Monoclinic Pt5Ge2 from first principles

The starting structure is a calculated one from the Open Quantum Materials Database.

The geometry is from r2SCAN (our DFT code, 500 eV cutoff) under symmetry constraints. Single-point runs followed with the hybrid HSE06 (our DFT code) and the hybrid HISS (our DFT code). Values from PBEsol (our DFT code) follow a separate relaxation.

Computing times, on virtual CPUs of a shared AMD EPYC server
Method | k-points | One run
r2SCAN (our DFT code) | 7×7×4 | 1.8 min on 2 CPUs
r2SCAN (VASP) | 7×7×4 | not given
PBEsol (our DFT code) | 7×7×4 | 2 min on 1 CPU
HSE06 (our DFT code) | 7×7×4 | 1.7 min on 12 CPUs
HISS (our DFT code) | 7×7×4 | 98 s on 12 CPUs
One run is the wall time to compute the 14-atom cell from scratch, at fixed geometry with those k-points, plus any analysis of its bands, orbitals and charges, which differs between methods.

HSE06 tends to make a metal's bands too wide and its moments too large, so a GGA is often nearer to measurement. HISS tends to make a metal's bands too wide and its moments too large, so a GGA is often nearer to measurement. HISS is a doubly range-separated hybrid on PBE, with exact exchange only at middle range. The density of states is a broadened average over interpolated bands, and can be 20% or more from the value at the Fermi level itself.

Monoclinic, C2/c (No. 15), with a = 10.879 Å, b = 5.609 Å, c = 7.489 Å, β = 96.5°
Ge 8f (0.1655, 0.401, 0.269)
Pt 4e (0, 0.092, 1/4), 8f (0.3784, 0.245, 0.042), 8f (0.1337, 0.232, 0.579)

Formation energy (eV/atom): r2SCAN gives −0.363, PBEsol gives −0.350
Volume per atom (Å³): r2SCAN gives 16.21, PBEsol gives 15.87
Bulk modulus (GPa): PBEsol gives 194
Density of states within 0.4 eV of E_F (states/eV per atom): r2SCAN gives 0.46, HSE06 gives 0.37, PBEsol gives 0.50, HISS gives 0.35
Shear modulus (GPa): PBEsol gives 52
Debye temperature from elasticity (K): PBEsol gives 236
Highest phonon at Γ (cm⁻¹): PBEsol gives 261

It has no band gap in r2SCAN, and the states at the Fermi level are mainly Pt d. It has none in HSE06 or HISS either.

At 0 K, PBEsol finds no imaginary vibration at the zone centre. The machine-learned potential PET-MAD-S 1.6 relaxes the crystal into a higher symmetry, or very nearly so.